Relaxed structures: Al2B2N3Sb

Hydrostatic pressure was applied to Al2B2N3Sb. The atoms and the lattice relaxed at each pressure.

Al2B2N3Sb (Amm2), unstable to distortion according to a learned potential, relaxed in PBEsol (VASP):
{"group": "Amm2", "cell": {"a": 2.917, "b": 7.666, "c": 10.139}, "sites": [["Al", "4e", 0.5, 0.2177, 0.2598], ["B", "2a", 0, 0, 0.1126], ["B", "2a", 0, 0, 0.4184], ["N", "2b", 0.5, 0, 0.1193], ["N", "4d", 0, 0.1693, 0.3587], ["Sb", "2b", 0.5, 0, 0.6128]]}

Al2B2N3Sb (Amm2), at 2 GPa, relaxed in PBEsol (VASP):
{"group": "Amm2", "cell": {"a": 2.907, "b": 7.6, "c": 10.0}, "sites": [["Al", "4e", 0.5, 0.217, 0.2598], ["B", "2a", 0, 0, 0.1079], ["B", "2a", 0, 0, 0.4209], ["N", "2b", 0.5, 0, 0.1167], ["N", "4d", 0, 0.1707, 0.3604], ["Sb", "2b", 0.5, 0, 0.614]]}

Al2B2N3Sb (Amm2), at 4 GPa, relaxed in PBEsol (VASP):
{"group": "Amm2", "cell": {"a": 2.898, "b": 7.545, "c": 9.868}, "sites": [["Al", "4e", 0.5, 0.2161, 0.2599], ["B", "2a", 0, 0, 0.1028], ["B", "2a", 0, 0, 0.4234], ["N", "2b", 0.5, 0, 0.1141], ["N", "4d", 0, 0.1719, 0.3622], ["Sb", "2b", 0.5, 0, 0.6156]]}

Al2B2N3Sb (Amm2), at 6 GPa, relaxed in PBEsol (VASP):
{"group": "Amm2", "cell": {"a": 2.889, "b": 7.508, "c": 9.724}, "sites": [["Al", "4e", 0.5, 0.2145, 0.2598], ["B", "2a", 0, 0, 0.0972], ["B", "2a", 0, 0, 0.426], ["N", "2b", 0.5, 0, 0.1115], ["N", "4d", 0, 0.1727, 0.3639], ["Sb", "2b", 0.5, 0, 0.618]]}

Al2B2N3Sb (Amm2), at 8 GPa, relaxed in PBEsol (VASP):
{"group": "Amm2", "cell": {"a": 2.881, "b": 7.483, "c": 9.572}, "sites": [["Al", "4e", 0.5, 0.2125, 0.2596], ["B", "2a", 0, 0, 0.0906], ["B", "2a", 0, 0, 0.4288], ["N", "2b", 0.5, 0, 0.1086], ["N", "4d", 0, 0.1732, 0.3658], ["Sb", "2b", 0.5, 0, 0.621]]}
